Relaxed structures: NaIBr3

Films of NaIBr3 were cut with (001) or (100) faces. Each has the bulk's composition, and bare surfaces. Indices refer to the conventional cell of the ordered crystal (P-1). The in-plane lattice was held at the bulk's, and all atoms relaxed.

The (001) surface of NaIBr3 (P-1), 16.1 Å film, relaxed in PBEsol:
20
Lattice="7.3854 -0.0107 0 -1.8824 5.8145 0 0 0 28.1093" pbc="T T F"
Br 1.251 3.76 6.157
I -0.922 2.9 7.374
Br 4.151 2.004 8.623
Na 2.206 4.691 8.675
Br -0.785 5.271 9.23
Br 1.129 1.426 10.739
Br 3.169 4.911 11.418
Na 4.07 1.971 11.551
I 0.894 3.876 12.585
Br 6.037 2.874 13.589
Br 3.506 1.343 14.52
I 1.264 0.351 15.525
Na 5.474 2.245 16.559
Br 4.492 5.12 16.691
Br 1.029 2.802 17.371
Br 1.06 4.771 18.879
Na 5.455 5.341 19.434
Br 5.392 2.213 19.487
I 3.08 1.327 20.735
Br 0.907 0.467 21.952

The (100) surface of NaIBr3 (P-1), 11.1 Å film, relaxed in PBEsol:
20
Lattice="8.6091 -0.0177 0 -1.6874 7.1901 0 0 0 22.844" pbc="T T F"
Br 1.741 6.288 5.547
I 4.558 1.288 6.562
Na -0.541 5.203 6.873
Br 5.731 3.601 7.541
Br 0.025 0.192 8.432
Br 1.239 3.641 8.6
I 2.205 6.009 9.483
Na 7.274 2.449 9.634
Br 4.711 1.159 10.506
Br -1.514 6.479 10.832
Br 2.316 5.026 12.012
Br 6.387 3.138 12.338
Na 3.824 1.849 13.21
I 7.206 5.478 13.361
Br 1.251 0.674 14.243
Br 2.465 4.123 14.412
Br 5.367 0.696 15.303
Na 1.343 6.302 15.971
I 6.541 3.009 16.282
Br -0.939 5.217 17.297
